Relaxed structures: LaInF6

One point defect at a time was put into LaInF6: La-on-In antisite; La interstitial; H interstitial. The perfect cell has 32 atoms. Its lattice was held, and the atoms relaxed.

LaInF6 (Fm-3m), relaxed in PBEsol (our DFT code):
{"group": "Fm-3m", "cell": {"a": 8.783}, "sites": [["F", "24e", 0, 0, 0.2632], ["In", "4b", 0, 0, 0.5], ["La", "4a", 0, 0, 0]]}

LaInF6 (Fm-3m), relaxed in r2SCAN+D3(BJ) (our DFT code):
{"group": "Fm-3m", "cell": {"a": 8.801}, "sites": [["F", "24e", 0, 0, 0.2644], ["In", "4b", 0, 0, 0.5], ["La", "4a", 0, 0, 0]]}

LaInF6 (Fm-3m), relaxed in LDA (CP2K):
{"group": "Fm-3m", "cell": {"a": 8.733}, "sites": [["F", "24e", 0, 0, 0.2632], ["In", "4b", 0, 0, 0.5], ["La", "4a", 0, 0, 0]]}

A neutral La-on-In antisite in LaInF6 (Fm-3m), 32-atom cell, relaxed in r2SCAN (our DFT code):
{"group": "Pm-3m", "cell": {"a": 8.814}, "sites": [["F", "6e", 0, 0, 0.2642], ["F", "6f", 0.2486, 0.5, 0.5], ["F", "12h", 0, 0.2347, 0.5], ["In", "3d", 0, 0, 0.5], ["La", "1a", 0, 0, 0], ["La", "1b", 0.5, 0.5, 0.5], ["La", "3c", 0, 0.5, 0.5]]}

A neutral La-on-In antisite in LaInF6 (Fm-3m), 32-atom cell, relaxed in PBEsol (our DFT code):
{"group": "Pm-3m", "cell": {"a": 8.783}, "sites": [["F", "6e", 0, 0, 0.2629], ["F", "6f", 0.2487, 0.5, 0.5], ["F", "12h", 0, 0.236, 0.5], ["In", "3d", 0, 0, 0.5], ["La", "1a", 0, 0, 0], ["La", "1b", 0.5, 0.5, 0.5], ["La", "3c", 0, 0.5, 0.5]]}

A neutral La-on-In antisite in LaInF6 (Fm-3m), 32-atom cell, relaxed in r2SCAN+D3(BJ) (our DFT code):
{"group": "Pm-3m", "cell": {"a": 8.801}, "sites": [["F", "6e", 0, 0, 0.2641], ["F", "6f", 0.2487, 0.5, 0.5], ["F", "12h", 0, 0.2347, 0.5], ["In", "3d", 0, 0, 0.5], ["La", "1a", 0, 0, 0], ["La", "1b", 0.5, 0.5, 0.5], ["La", "3c", 0, 0.5, 0.5]]}

A neutral La-on-In antisite in LaInF6 (Fm-3m), 32-atom cell, relaxed in LDA (CP2K):
{"group": "Pm-3m", "cell": {"a": 8.733}, "sites": [["F", "6e", 0, 0, 0.263], ["F", "6f", 0.2489, 0.5, 0.5], ["F", "12h", 0, 0.236, 0.5], ["In", "3d", 0, 0, 0.5], ["La", "1a", 0, 0, 0], ["La", "1b", 0.5, 0.5, 0.5], ["La", "3c", 0, 0.5, 0.5]]}

A neutral La interstitial in LaInF6 (Fm-3m), 32-atom cell, spin-polarized, relaxed in r2SCAN (our DFT code):
{"group": "P-43m", "cell": {"a": 8.814}, "sites": [["F", "12i", 0.0024, 0.2098, 0.2098], ["F", "12i", 0.2222, 0.2222, 0.4902], ["In", "4e", 0.2467, 0.2467, 0.2467], ["La", "1a", 0, 0, 0], ["La", "4e", 0.256, 0.256, 0.744]]}

A neutral La interstitial in LaInF6 (Fm-3m), 32-atom cell, spin-polarized, relaxed in PBEsol (our DFT code) (doubtful):
{"group": "P-43m", "cell": {"a": 8.783}, "sites": [["F", "12i", 0.0011, 0.2093, 0.2093], ["F", "12i", 0.2275, 0.2275, 0.4904], ["In", "4e", 0.2463, 0.2463, 0.2463], ["La", "1a", 0, 0, 0], ["La", "4e", 0.2561, 0.2561, 0.7439]]}

A neutral La interstitial in LaInF6 (Fm-3m), 32-atom cell, spin-polarized, relaxed in r2SCAN+D3(BJ) (our DFT code):
{"group": "P-43m", "cell": {"a": 8.801}, "sites": [["F", "12i", 0.0026, 0.21, 0.21], ["F", "12i", 0.2205, 0.2205, 0.4899], ["In", "4e", 0.2469, 0.2469, 0.2469], ["La", "1a", 0, 0, 0], ["La", "4e", 0.2562, 0.2562, 0.7438]]}

A neutral La interstitial in LaInF6 (Fm-3m), 32-atom cell, spin-polarized, relaxed in LDA (CP2K) (doubtful):
{"group": "P-43m", "cell": {"a": 8.733}, "sites": [["F", "12i", 0.0011, 0.2082, 0.2082], ["F", "12i", 0.2247, 0.2247, 0.4896], ["In", "4e", 0.246, 0.246, 0.246], ["La", "1a", 0, 0, 0], ["La", "4e", 0.2566, 0.2566, 0.7434]]}

A neutral H interstitial in LaInF6 (Fm-3m), 32-atom cell, spin-polarized, relaxed in r2SCAN (our DFT code):
{"group": "P-43m", "cell": {"a": 8.814}, "sites": [["F", "12i", 0.0146, 0.2503, 0.2503], ["F", "12i", 0.2501, 0.2501, 0.4857], ["H", "1a", 0, 0, 0], ["In", "4e", 0.2502, 0.2502, 0.2502], ["La", "4e", 0.2499, 0.2499, 0.7501]]}

A neutral H interstitial in LaInF6 (Fm-3m), 32-atom cell, spin-polarized, relaxed in PBEsol (our DFT code):
{"group": "P-43m", "cell": {"a": 8.783}, "sites": [["F", "12i", 0.0134, 0.2504, 0.2504], ["F", "12i", 0.2501, 0.2501, 0.4871], ["H", "1a", 0, 0, 0], ["In", "4e", 0.2503, 0.2503, 0.2503], ["La", "4e", 0.2498, 0.2498, 0.7502]]}

A neutral H interstitial in LaInF6 (Fm-3m), 32-atom cell, spin-polarized, relaxed in r2SCAN+D3(BJ) (our DFT code):
{"group": "P-43m", "cell": {"a": 8.801}, "sites": [["F", "12i", 0.0147, 0.2503, 0.2503], ["F", "12i", 0.2501, 0.2501, 0.4858], ["H", "1a", 0, 0, 0], ["In", "4e", 0.2503, 0.2503, 0.2503], ["La", "4e", 0.2498, 0.2498, 0.7502]]}

A neutral H interstitial in LaInF6 (Fm-3m), 32-atom cell, spin-polarized, relaxed in LDA (CP2K):
{"group": "P-43m", "cell": {"a": 8.733}, "sites": [["F", "12i", 0.0135, 0.2499, 0.2499], ["F", "12i", 0.25, 0.25, 0.487], ["H", "1a", 0, 0, 0], ["In", "4e", 0.2502, 0.2502, 0.2502], ["La", "4e", 0.2496, 0.2496, 0.7504]]}
